Relaxed structures: Co4Mn3Fe

In Co4Mn3Fe, every Mn atom was replaced by Ti, Ni or Ru. Each began in the structure of Co4Mn3Fe, and the atoms and the lattice relaxed within its symmetry.

Co4Mn3Fe (Im-3m), spin-polarized, relaxed in LDA (VASP):
{"group": "Im-3m", "cell": {"a": 5.551}, "sites": [["Co", "8c", 0.25, 0.25, 0.25], ["Fe", "2a", 0, 0, 0], ["Mn", "6b", 0, 0, 0.5]]}

Co4Mn3Fe (Im-3m), spin-polarized, relaxed in SCAN+rVV10 (VASP):
{"group": "Im-3m", "cell": {"a": 5.646}, "sites": [["Co", "8c", 0.25, 0.25, 0.25], ["Fe", "2a", 0, 0, 0], ["Mn", "6b", 0, 0, 0.5]]}

Co4Ti3Fe (Im-3m), spin-polarized, relaxed in PBEsol (our DFT code):
{"group": "Im-3m", "cell": {"a": 5.782}, "sites": [["Co", "8c", 0.25, 0.25, 0.25], ["Fe", "2a", 0, 0, 0], ["Ti", "6b", 0, 0, 0.5]]}

Co4Ti3Fe (Im-3m), spin-polarized, relaxed in LDA (VASP) (doubtful):
{"group": "Im-3m", "cell": {"a": 5.71}, "sites": [["Co", "8c", 0.25, 0.25, 0.25], ["Fe", "2a", 0, 0, 0], ["Ti", "6b", 0, 0, 0.5]]}

Co4FeNi3 (Im-3m), spin-polarized, unstable to distortion according to a learned potential, relaxed in PBEsol (our DFT code):
{"group": "Im-3m", "cell": {"a": 5.542}, "sites": [["Co", "8c", 0.25, 0.25, 0.25], ["Fe", "2a", 0, 0, 0], ["Ni", "6b", 0, 0, 0.5]]}

Co4FeNi3 (Im-3m), spin-polarized, unstable to distortion according to a learned potential, relaxed in LDA (VASP):
{"group": "Im-3m", "cell": {"a": 5.473}, "sites": [["Co", "8c", 0.25, 0.25, 0.25], ["Fe", "2a", 0, 0, 0], ["Ni", "6b", 0, 0, 0.5]]}

Co4FeNi3 (Im-3m), spin-polarized, unstable to distortion according to a learned potential, relaxed in HSE06 (our DFT code):
{"group": "Im-3m", "cell": {"a": 5.71}, "sites": [["Co", "8c", 0.25, 0.25, 0.25], ["Fe", "2a", 0, 0, 0], ["Ni", "6b", 0, 0, 0.5]]}

Co4FeRu3 (Im-3m), spin-polarized, unstable to distortion according to a learned potential, relaxed in PBEsol (our DFT code):
{"group": "Im-3m", "cell": {"a": 5.768}, "sites": [["Co", "8c", 0.25, 0.25, 0.25], ["Fe", "2a", 0, 0, 0], ["Ru", "6b", 0, 0, 0.5]]}

Co4FeRu3 (Im-3m), spin-polarized, unstable to distortion according to a learned potential, relaxed in LDA (VASP) (doubtful):
{"group": "Im-3m", "cell": {"a": 5.683}, "sites": [["Co", "8c", 0.25, 0.25, 0.25], ["Fe", "2a", 0, 0, 0], ["Ru", "6b", 0, 0, 0.5]]}

Co4FeRu3 (Im-3m), spin-polarized, unstable to distortion according to a learned potential, relaxed in SCAN+rVV10 (VASP):
{"group": "Im-3m", "cell": {"a": 5.837}, "sites": [["Co", "8c", 0.25, 0.25, 0.25], ["Fe", "2a", 0, 0, 0], ["Ru", "6b", 0, 0, 0.5]]}

Co4FeRu3 (Im-3m), spin-polarized, unstable to distortion according to a learned potential, relaxed in HSE06 (our DFT code):
{"group": "Im-3m", "cell": {"a": 5.924}, "sites": [["Co", "8c", 0.25, 0.25, 0.25], ["Fe", "2a", 0, 0, 0], ["Ru", "6b", 0, 0, 0.5]]}

Co4Ti3Fe (Im-3m), held on the lattice of Co4Mn3Fe, spin-polarized, relaxed in r2SCAN (our DFT code):
{"group": "Im-3m", "cell": {"a": 5.681}, "sites": [["Co", "8c", 0.25, 0.25, 0.25], ["Fe", "2a", 0, 0, 0], ["Ti", "6b", 0, 0, 0.5]]}

Co4Ti3Fe (Im-3m), held on the lattice of Co4Mn3Fe, spin-polarized, relaxed in PBEsol (our DFT code):
{"group": "Im-3m", "cell": {"a": 5.622}, "sites": [["Co", "8c", 0.25, 0.25, 0.25], ["Fe", "2a", 0, 0, 0], ["Ti", "6b", 0, 0, 0.5]]}

Co4Ti3Fe (Im-3m), held on the lattice of Co4Mn3Fe, spin-polarized, relaxed in LDA (VASP):
{"group": "Im-3m", "cell": {"a": 5.551}, "sites": [["Co", "8c", 0.25, 0.25, 0.25], ["Fe", "2a", 0, 0, 0], ["Ti", "6b", 0, 0, 0.5]]}
